Crystal record: CsMg2Cd2P3 (P4mm)

CsMg2Cd2P3 was derived from CsMg2Cd2As3 (P4mm) by replacing As by P.

Method
The geometry is from r2SCAN (VASP, 450 eV cutoff) under symmetry constraints. Single-point runs followed with the hybrid HSE06 (VASP).

Computing times, on virtual CPUs of a shared Intel Xeon server
Method | k-points | One run
r2SCAN (VASP) | 6×6×3 | 1.9 min on 1 CPU
SCAN (VASP) | 6×6×3 | 4 min on 1 CPU
M05-2X (VASP) | 4×4×2 | 4.9 min on 4 CPUs
HSE06 (VASP) | 4×4×2 | 4.2 min on 4 CPUs
One run is the wall time to compute the 8-atom cell from scratch, at fixed geometry with those k-points, plus any analysis of its bands, orbitals and charges, which differs between methods.

The formation energy's elemental references include orthorhombic P. For the thermal conductivity, force constants were fitted to randomly displaced supercells, with k-meshes of their own, for the phonons' Boltzmann equation with three-phonon, four-phonon and isotope scattering. The crystal is perfect, ordered and at its 0 K volume, and conduction and scattering by electrons are left out. With r2SCAN or PBEsol, half of about 90 measured crystals came within a fifth and nine in ten within a factor of 2, not counting the softest and most anharmonic, for which no value is given. Heat that tunnels between modes is added, by Wigner's formula. Where no program gave Born charges under r2SCAN, PBEsol's were used, which in eleven tests changed a value by up to 4%. Where vibrations are sensitive to thermal motion, as here, PBEsol has typically come out a sixth too low. A random alloy can conduct several times less than an ordered one, and tens of times less if its masses differ widely. A learned potential lacks long-range dipole forces, and is typically 10 to 25% from DFT.

Structure
The crystal is tetragonal (P4mm). Its primitive cell in JSON:
{"lattice_angstrom": [[4.4055, 0.0, 0.0], [0.0, 4.4055, 0.0], [0.0, 0.0, 10.601]], "species": ["Mg", "Mg", "P", "P", "P", "Cd", "Cd", "Cs"], "fractional": [[0.5, 0.0, 0.3405], [0.0, 0.5, 0.3405], [0.0, 0.0, 0.4849], [0.5, 0.5, 0.2242], [0.5, 0.5, 0.7862], [0.5, 0.0, 0.654], [0.0, 0.5, 0.654], [0.0, 0.0, 0.0009]]}

Properties
Band gap (eV): r2SCAN gives 1.59, HSE06 gives 1.91
Formation energy (eV/atom): r2SCAN gives −0.553
Volume per atom (Å³): r2SCAN gives 25.72
Mean lattice thermal conductivity at 300 K (W/(m K)): r2SCAN gives 1.55

In r2SCAN the gap is direct; the valence edge is mainly P p; the conduction edge is mainly Cd s. M05-2X typically makes a semiconductor's gap 2.1 eV too wide. The hybrid M05-2X in the program VASP disagrees on the band gap, giving 3.79 eV.

Stability
At 0 K, r2SCAN finds no imaginary vibration at the zone centre.